Monoclinic Hf4V from first principles

Hf4V was modelled from Ta4Mo (R-3m) by replacing Ta by Hf, then relaxing it anew from a structure of space group C2/m, then replacing Mo by V.

Method
The DFT code relaxed the cell in r2SCAN, with the DFT code's soft PAW datasets, plane waves to 500 eV, Gaussian smearing of 0.1 eV. That geometry also served for the hybrid HSE06. A copy was also relaxed with PBEsol.

Computing times, on virtual CPUs of a shared AMD EPYC server
Method | k-points | One run
r2SCAN | 8×8×12 | 1.7 min on 4 CPUs
PBEsol | 8×8×12 | 1.8 min on 2 CPUs
r2SCAN (second run) | 8×8×12 | 80 s on 2 CPUs
HSE06 | 8×8×11 | 78 s on 16 CPUs
PBEsol+DMFT (w2dynamics) | 12×8×8 | not given
One run is the wall time to compute the 5-atom cell from scratch, at fixed geometry with those k-points, plus any analysis of its bands, orbitals and charges, which differs between methods. DMFT's k-points and times are for primitive cells, which can have fewer atoms, and one run covers its bands and all the iterations of its loop.

A machine-learned potential finds that this structure, once disturbed, distorts and gains at least 10 meV per atom. r2SCAN tends to overstate a metal's moments. HSE06 tends to make a metal's bands too wide and its moments too large, so a GGA is often nearer to measurement. The density of states is a broadened average over interpolated bands, and can be 20% or more from the value at the Fermi level itself. Bulk Hf4V (Hf4V) was computed with parallel spins. At its relaxed geometry under PBEsol, the lower of two antiparallel starts ends within 15 meV per magnetic atom, so the true order is left open. That test may not hold for r2SCAN, which finds much larger moments.

Structure
The crystal is monoclinic (C2/m). Its primitive cell in extended XYZ format, in Å:
5
Lattice="7.0678 -2.424 -0.336 7.0678 2.424 -0.336 -0.5643 0 3.0848" pbc="T T T"
V 0 0 0
Hf 2.14 0 2.716
Hf 11.431 0 -0.303
Hf 5.287 0 1.681
Hf 8.284 0 0.732

Stability
At 0 K, the machine-learned potential MACE-MPA-0 finds it unstable, with imaginary vibration in a supercell of 80 atoms (down to 125i cm⁻¹). In r2SCAN it is unstable against its elements.

Properties
Property | r2SCAN | HSE06 | PBEsol
Formation energy (eV/atom) | 0.078 | n/a | 0.137
Spin moment per atom (μB) | 0.43 | 0.47 | 0.29
Volume per atom (Å³) | 20.96 | n/a | 19.98
Density of states within 0.4 eV of E_F (states/eV per atom) | 0.83 | 0.55 | 1.16

It has no band gap in r2SCAN, and the states at the Fermi level are mainly Hf d. It has none in HSE06 either. Dynamical mean-field theory (PBEsol+DMFT in w2dynamics; U = 4.9 eV and J = 0.64 eV on V d) describes the paramagnet at 600 K. Such results depend on U and J. The paramagnet is a bad metal, in which d electrons of V scatter too strongly to form quasiparticles, so it has no mass enhancement. It has unscreened d moments of up to 1.8 μB.